Relaxed structures: UAsS

Superlattices of UAsS and UPS were built with (001) interfaces. Each has n planes of As and then n of P, and n was varied. Each stands free: its atoms and lattice relaxed, so the two kinds of layer share one in-plane lattice. The two pure crystals are given unstrained, in the same structure.

U2AsPS2 (P4/nmm), 1 + 1 superlattice, spin-polarized, relaxed in r2SCAN (VASP):
{"group": "P4/nmm", "origin": 2, "cell": {"a": 3.856, "c": 16.626}, "sites": [["As", "2b", 0.25, 0.75, 0.5], ["P", "2a", 0.25, 0.75, 0], ["S", "2c", 0.25, 0.25, 0.1819], ["S", "2c", 0.25, 0.25, 0.6883], ["U", "2c", 0.25, 0.25, 0.3574], ["U", "2c", 0.25, 0.25, 0.8667]]}

U2AsPS2 (P4/nmm), 2 + 2 superlattice, spin-polarized, relaxed in PBEsol (our DFT code):
{"group": "P4/nmm", "origin": 2, "cell": {"a": 3.759, "c": 31.343}, "sites": [["As", "4f", 0.25, 0.75, 0.3731], ["P", "4f", 0.25, 0.75, 0.1231], ["S", "2c", 0.25, 0.25, 0.2112], ["S", "2c", 0.25, 0.25, 0.4647], ["S", "2c", 0.25, 0.25, 0.7188], ["S", "2c", 0.25, 0.25, 0.9653], ["U", "2c", 0.25, 0.25, 0.0536], ["U", "2c", 0.25, 0.25, 0.2984], ["U", "2c", 0.25, 0.25, 0.5523], ["U", "2c", 0.25, 0.25, 0.8075]]}

UPS (P4/nmm), spin-polarized, relaxed in r2SCAN (VASP):
{"group": "P4/nmm", "origin": 2, "cell": {"a": 3.799, "c": 8.265}, "sites": [["P", "2a", 0.25, 0.75, 0], ["S", "2c", 0.25, 0.25, 0.3699], ["U", "2c", 0.25, 0.25, 0.7306]]}
